Ta2NbW5 (Cmmm)

Ta2NbW5 was derived from Ta2NbW5 (I4/mmm) by rearranging the Nb and Ta atoms into a pattern of space group Cmmm.

The geometry is from r2SCAN (our DFT code, 500 eV cutoff) under symmetry constraints. Single-point runs followed with the hybrid HSE06 (our DFT code) and the hybrid HSE12s+SOC (our DFT code). Values from PBEsol (our DFT code) follow a separate relaxation.

Computing times, on virtual CPUs of a shared AMD EPYC server
Method | k-points | One run
r2SCAN (our DFT code) | 5×5×5 | 2.1 min on 1 CPU
r2SCAN (VASP) | 5×5×5 | not given
PBEsol (our DFT code) | 5×5×5 | 79 s on 1 CPU
MS2 (GPAW) | 5×5×5 | not given
HSE06 (our DFT code) | 5×5×5 | 3 min on 8 CPUs
HSE12s+SOC (our DFT code) | 5×5×5 | 8.7 min on 16 CPUs
One run is the wall time to compute the 16-atom cell from scratch, at fixed geometry with those k-points, plus any analysis of its bands, orbitals and charges, which differs between methods.

HSE06 tends to make a metal's bands too wide and its moments too large, so a GGA is often nearer to measurement. HSE12s+SOC tends to make a metal's bands too wide and its moments too large, so a GGA is often nearer to measurement. HSE12s is a refit of the screened hybrid HSE06, with more exact exchange of half the range. The density of states is a broadened average over interpolated bands, and can be 20% or more from the value at the Fermi level itself. The k-mesh alone can make changes of about 3% in the density of states, so its trend here is hardly resolved.

Orthorhombic, Cmmm (No. 65), with a = 6.414 Å, b = 12.852 Å, c = 6.419 Å
Ta 2a (0, 0, 0), 2c (0, 1/2, 1/2), 4i (0, 0.2493, 0)
Nb 4j (0, 0.2506, 1/2)
W 2d (0, 0, 1/2), 2b (0, 1/2, 0), 16r (0.250, 0.1236, 0.250)

At 0 K, PBEsol finds no imaginary vibration at the zone centre. In r2SCAN another ordering, of space group Fmmm, lies 7 meV/atom lower.

Formation energy (eV/atom): r2SCAN gives −0.083, PBEsol gives −0.089
Volume per atom (Å³): r2SCAN gives 16.53, PBEsol gives 16.27
Bulk modulus (GPa): PBEsol gives 277
Density of states within 0.4 eV of E_F (states/eV per atom): r2SCAN gives 0.53, HSE06 gives 0.47, PBEsol gives 0.52, HSE12s+SOC gives 0.46
Shear modulus (GPa): PBEsol gives 117
Debye temperature from elasticity (K): PBEsol gives 339

It has no band gap in r2SCAN. It has none in HSE06 or HSE12s+SOC either. The machine-learned potential PET-OMAD-S disagrees on the shear modulus, giving 82 GPa.